Crystal record: In4S4TeSe (Cm)

This crystal was derived from Al2S2Se (C2/m) by replacing 50% of the Se by Te in an ordered pattern, then replacing Al by In.

Method
We optimised the atoms and lattice with plane-wave HSE06+D3 in VASP, keeping the symmetry. For comparison we relaxed it with r2SCAN+D3(BJ) (VASP) and the machine-learned potential PET-MAD-S 1.6+D3(BJ).

Computing times, on virtual CPUs of a shared AMD EPYC server
Method | k-points | One run
HSE06+D3 (VASP) | 3×2×3 | 7.1 min on 16 CPUs
r2SCAN+D3(BJ) (VASP) | 8×5×8 | 3.2 min on 8 CPUs
SCAN+rVV10 (VASP) | 8×5×8 | 8.5 min on 6 CPUs
PET-MAD-S 1.6+D3(BJ) | n/a | under 1 s on 1 CPU
One run is the wall time to compute the 10-atom cell from scratch, at fixed geometry with those k-points, plus any analysis of its bands, orbitals and charges, which differs between methods. Semilocal runs correct the energies, forces and stresses of HSE06+D3 (VASP) for a coarse k-mesh, and a single run's time leaves them out.

An atom moved by 0.9 Å as the cell relaxed, so its bonds may not be those that it was built with. The cell's proportions changed by 24% as it relaxed. Spin-orbit coupling is left out of the properties listed below, though the crystal holds Te. The formation energy's elemental references include the S8 molecule. HSE06+D3 (VASP): In tests on layered crystals, this functional mostly had a layer's own lattice within 1%, but put the layers 2 to 3% too far apart. The HSE06+D3 k-mesh is coarse, which can put its gap about 0.1 eV off.

Properties
Method | Band gap (eV) | Formation energy (eV/atom) | Volume per atom (Å³) | Bulk modulus (GPa)
HSE06+D3 | 0.60 | n/a | 25.22 | n/a
r2SCAN+D3(BJ) | 0.33 | −0.669 | 24.63 | n/a
PET-MAD-S 1.6+D3(BJ) | n/a | −0.696 | 24.40 | 35

In HSE06+D3 the valence edge is mainly Te p. Local-orbital LDA in the program SIESTA disagrees on the band gap, giving 0.00 eV. Rev-vdW-DF2 in the program VASP disagrees on the band gap, giving 0.03 eV.

Stability
At 0 K, PET-MAD-S 1.6+D3(BJ) finds no imaginary vibration in a supercell of 80 atoms.

Structure
The crystal is monoclinic (Cm). Its primitive cell in extended XYZ format, in Å:
10
Lattice="0 3.8898 0 -0.4986 0 6.7763 9.5721 -1.9449 -0.052" pbc="T T T"
In 2.167 0 3.53
In 6.709 1.945 2.969
In 6.279 0 6.3
In 2.921 1.945 0.232
S 1.265 0 5.808
S 7.906 1.945 0.797
S 7.728 0 4.226
S 1.265 1.945 2.235
Te 4.572 0 2.104
Se 4.556 1.945 5.42